Relaxed structures: Ni6AuIn3Sn2

In Ni6AuIn3Sn2, one Sn atom in 4 (site 1 of 2) was replaced by Si or Ga. All runs used one cell of 24 atoms, in which the atoms and the lattice relaxed.

Ni6AuIn3Sn2 (Pmm2), relaxed in r2SCAN:
{"group": "Pmm2", "cell": {"a": 4.327, "b": 5.198, "c": 8.967}, "sites": [["Au", "1b", 0, 0.5, 0.0006], ["In", "1c", 0.5, 0, 0.1638], ["In", "1c", 0.5, 0, 0.8396], ["In", "1d", 0.5, 0.5, 0.3269], ["Ni", "1a", 0, 0, 0.0008], ["Ni", "1b", 0, 0.5, 0.5009], ["Ni", "2g", 0, 0.248, 0.2518], ["Ni", "2g", 0, 0.2483, 0.7469], ["Sn", "1a", 0, 0, 0.4979], ["Sn", "1d", 0.5, 0.5, 0.6723]]}

Ni6AuIn3Sn2 (Pmm2), relaxed in PBEsol:
{"group": "Pmm2", "cell": {"a": 4.309, "b": 5.17, "c": 8.914}, "sites": [["Au", "1b", 0, 0.5, 0.0003], ["In", "1c", 0.5, 0, 0.1639], ["In", "1c", 0.5, 0, 0.8397], ["In", "1d", 0.5, 0.5, 0.3268], ["Ni", "1a", 0, 0, 0.0008], ["Ni", "1b", 0, 0.5, 0.5006], ["Ni", "2g", 0, 0.2485, 0.7476], ["Ni", "2g", 0, 0.2485, 0.2511], ["Sn", "1a", 0, 0, 0.4981], ["Sn", "1d", 0.5, 0.5, 0.6724]]}

Ni6AuIn3Sn2 (Pmm2), relaxed in HSE06:
{"group": "Pmm2", "cell": {"a": 4.289, "b": 5.227, "c": 9.001}, "sites": [["Au", "1d", 0.5, 0.5, 0.0007], ["In", "1a", 0, 0, 0.1634], ["In", "1a", 0, 0, 0.8384], ["In", "1b", 0, 0.5, 0.3282], ["Ni", "1c", 0.5, 0, 0.0004], ["Ni", "1d", 0.5, 0.5, 0.5016], ["Ni", "2h", 0.5, 0.2468, 0.2535], ["Ni", "2h", 0.5, 0.2478, 0.745], ["Sn", "1b", 0, 0.5, 0.6725], ["Sn", "1c", 0.5, 0, 0.4978]]}

Si substituting for Sn (site 1 of 2) in Ni6AuIn3Sn2 (Pmm2), 1 in 4, relaxed in r2SCAN:
{"group": "Fmm2", "cell": {"a": 8.509, "b": 10.335, "c": 17.95}, "sites": [["Au", "8d", 0.2422, 0, 0.4995], ["In", "4a", 0, 0, 0.3314], ["In", "4a", 0, 0, 0.8353], ["In", "8c", 0, 0.2485, 0.4195], ["In", "8c", 0, 0.2494, 0.0827], ["Ni", "8b", 0.25, 0.25, 0.0007], ["Ni", "8d", 0.235, 0, 0.7465], ["Ni", "16e", 0.2357, 0.1214, 0.628], ["Ni", "16e", 0.2498, 0.1256, 0.3736], ["Si", "4a", 0, 0, 0.6644], ["Sn", "4a", 0, 0, 0.1628], ["Sn", "8b", 0.25, 0.25, 0.2509]]}

Si substituting for Sn (site 1 of 2) in Ni6AuIn3Sn2 (Pmm2), 1 in 4, relaxed in PBEsol:
{"group": "Fmm2", "cell": {"a": 8.477, "b": 10.283, "c": 17.842}, "sites": [["Au", "8d", 0.242, 0, 0.4996], ["In", "4a", 0, 0, 0.3314], ["In", "4a", 0, 0, 0.8356], ["In", "8c", 0, 0.2483, 0.4194], ["In", "8c", 0, 0.249, 0.0826], ["Ni", "8b", 0.25, 0.25, 0.0007], ["Ni", "8d", 0.235, 0, 0.7467], ["Ni", "16e", 0.2359, 0.1216, 0.6276], ["Ni", "16e", 0.2498, 0.1254, 0.374], ["Si", "4a", 0, 0, 0.6642], ["Sn", "4a", 0, 0, 0.1628], ["Sn", "8b", 0.25, 0.25, 0.2508]]}

Si substituting for Sn (site 1 of 2) in Ni6AuIn3Sn2 (Pmm2), 1 in 4, relaxed in HSE06:
{"group": "Fmm2", "cell": {"a": 8.433, "b": 10.373, "c": 18.058}, "sites": [["Au", "8d", 0.2402, 0, 0.4993], ["In", "4a", 0, 0, 0.3304], ["In", "4a", 0, 0, 0.8346], ["In", "8c", 0, 0.2481, 0.42], ["In", "8c", 0, 0.2486, 0.0832], ["Ni", "8b", 0.25, 0.25, 0.0011], ["Ni", "8d", 0.2352, 0, 0.7462], ["Ni", "16e", 0.2353, 0.1216, 0.6289], ["Ni", "16e", 0.2498, 0.1263, 0.3726], ["Si", "4a", 0, 0, 0.6648], ["Sn", "4a", 0, 0, 0.163], ["Sn", "8b", 0.25, 0.25, 0.2508]]}

Ga substituting for Sn (site 1 of 2) in Ni6AuIn3Sn2 (Pmm2), 1 in 4, relaxed in r2SCAN:
{"group": "Fmm2", "cell": {"a": 8.6, "b": 10.32, "c": 17.906}, "sites": [["Au", "8d", 0.2408, 0, 0.4997], ["Ga", "4a", 0, 0, 0.6646], ["In", "4a", 0, 0, 0.3342], ["In", "4a", 0, 0, 0.8321], ["In", "8c", 0, 0.244, 0.5829], ["In", "8c", 0, 0.2487, 0.9196], ["Ni", "8b", 0.25, 0.25, 0.0007], ["Ni", "8d", 0.2461, 0, 0.7479], ["Ni", "16e", 0.2457, 0.1234, 0.6271], ["Ni", "16e", 0.25, 0.1257, 0.8739], ["Sn", "4a", 0, 0, 0.1623], ["Sn", "8b", 0.25, 0.25, 0.2506]]}

Ga substituting for Sn (site 1 of 2) in Ni6AuIn3Sn2 (Pmm2), 1 in 4, relaxed in PBEsol:
{"group": "Fmm2", "cell": {"a": 8.566, "b": 10.267, "c": 17.802}, "sites": [["Au", "8d", 0.2346, 0, 0.4998], ["Ga", "4a", 0, 0, 0.6644], ["In", "4a", 0, 0, 0.3343], ["In", "4a", 0, 0, 0.8323], ["In", "8c", 0, 0.2443, 0.5828], ["In", "8c", 0, 0.2489, 0.9195], ["Ni", "8b", 0.25, 0.25, 0.0006], ["Ni", "8d", 0.2461, 0, 0.7481], ["Ni", "16e", 0.2457, 0.1234, 0.6267], ["Ni", "16e", 0.25, 0.1255, 0.8743], ["Sn", "4a", 0, 0, 0.1622], ["Sn", "8b", 0.25, 0.25, 0.2505]]}

Ga substituting for Sn (site 1 of 2) in Ni6AuIn3Sn2 (Pmm2), 1 in 4, relaxed in HSE06:
{"group": "Fmm2", "cell": {"a": 8.537, "b": 10.377, "c": 17.969}, "sites": [["Au", "8d", 0.2294, 0, 0.4996], ["Ga", "4a", 0, 0, 0.6641], ["In", "4a", 0, 0, 0.3342], ["In", "4a", 0, 0, 0.8318], ["In", "8c", 0, 0.2442, 0.5834], ["In", "8c", 0, 0.249, 0.9198], ["Ni", "8b", 0.25, 0.25, 0.0009], ["Ni", "8d", 0.247, 0, 0.7479], ["Ni", "16e", 0.2464, 0.1239, 0.6279], ["Ni", "16e", 0.2498, 0.1265, 0.873], ["Sn", "4a", 0, 0, 0.1622], ["Sn", "8b", 0.25, 0.25, 0.2504]]}
